Relaxed structures: WGe2

In WGe2 at 3 GPa, every W atom was replaced by V, Nb, Mo or Ta. Each began in the structure of WGe2, and the atoms and the lattice relaxed at 3 GPa within its symmetry.

WGe2 (I4/mmm), at 3 GPa, relaxed in PW91 (VASP):
{"group": "I4/mmm", "cell": {"a": 3.332, "c": 8.259}, "sites": [["Ge", "4e", 0, 0, 0.3374], ["W", "2a", 0, 0, 0]]}

VGe2 (I4/mmm), at 3 GPa, relaxed in PBEsol (GPAW):
{"group": "I4/mmm", "cell": {"a": 3.222, "c": 8.132}, "sites": [["Ge", "4e", 0, 0, 0.3388], ["V", "2a", 0, 0, 0]]}

VGe2 (I4/mmm), at 3 GPa, relaxed in PW91 (VASP):
{"group": "I4/mmm", "cell": {"a": 3.264, "c": 8.229}, "sites": [["Ge", "4e", 0, 0, 0.3394], ["V", "2a", 0, 0, 0]]}

VGe2 (I4/mmm), at 3 GPa, relaxed in PBE (SIESTA):
{"group": "I4/mmm", "cell": {"a": 3.273, "c": 8.272}, "sites": [["Ge", "4e", 0, 0, 0.339], ["V", "2a", 0, 0, 0]]}

NbGe2 (I4/mmm), at 3 GPa, relaxed in PBEsol (GPAW):
{"group": "I4/mmm", "cell": {"a": 3.338, "c": 8.428}, "sites": [["Ge", "4e", 0, 0, 0.3358], ["Nb", "2a", 0, 0, 0]]}

NbGe2 (I4/mmm), at 3 GPa, relaxed in PW91 (VASP):
{"group": "I4/mmm", "cell": {"a": 3.385, "c": 8.528}, "sites": [["Ge", "4e", 0, 0, 0.3364], ["Nb", "2a", 0, 0, 0]]}

NbGe2 (I4/mmm), at 3 GPa, relaxed in PBE (SIESTA):
{"group": "I4/mmm", "cell": {"a": 3.392, "c": 8.564}, "sites": [["Ge", "4e", 0, 0, 0.3363], ["Nb", "2a", 0, 0, 0]]}

MoGe2 (I4/mmm), at 3 GPa, relaxed in PBEsol (GPAW):
{"group": "I4/mmm", "cell": {"a": 3.279, "c": 8.147}, "sites": [["Ge", "4e", 0, 0, 0.3375], ["Mo", "2a", 0, 0, 0]]}

MoGe2 (I4/mmm), at 3 GPa, relaxed in PW91 (VASP):
{"group": "I4/mmm", "cell": {"a": 3.324, "c": 8.253}, "sites": [["Ge", "4e", 0, 0, 0.3381], ["Mo", "2a", 0, 0, 0]]}

MoGe2 (I4/mmm), at 3 GPa, relaxed in PBE (SIESTA):
{"group": "I4/mmm", "cell": {"a": 3.331, "c": 8.29}, "sites": [["Ge", "4e", 0, 0, 0.3377], ["Mo", "2a", 0, 0, 0]]}

TaGe2 (I4/mmm), at 3 GPa, relaxed in PBEsol (GPAW):
{"group": "I4/mmm", "cell": {"a": 3.34, "c": 8.408}, "sites": [["Ge", "4e", 0, 0, 0.3354], ["Ta", "2a", 0, 0, 0]]}

TaGe2 (I4/mmm), at 3 GPa, relaxed in PW91 (VASP):
{"group": "I4/mmm", "cell": {"a": 3.385, "c": 8.501}, "sites": [["Ge", "4e", 0, 0, 0.3362], ["Ta", "2a", 0, 0, 0]]}

TaGe2 (I4/mmm), at 3 GPa, relaxed in r2SCAN (GPAW):
{"group": "I4/mmm", "cell": {"a": 3.357, "c": 8.417}, "sites": [["Ge", "4e", 0, 0, 0.3356], ["Ta", "2a", 0, 0, 0]]}

TaGe2 (I4/mmm), at 3 GPa, relaxed in PBE (SIESTA):
{"group": "I4/mmm", "cell": {"a": 3.389, "c": 8.53}, "sites": [["Ge", "4e", 0, 0, 0.3362], ["Ta", "2a", 0, 0, 0]]}
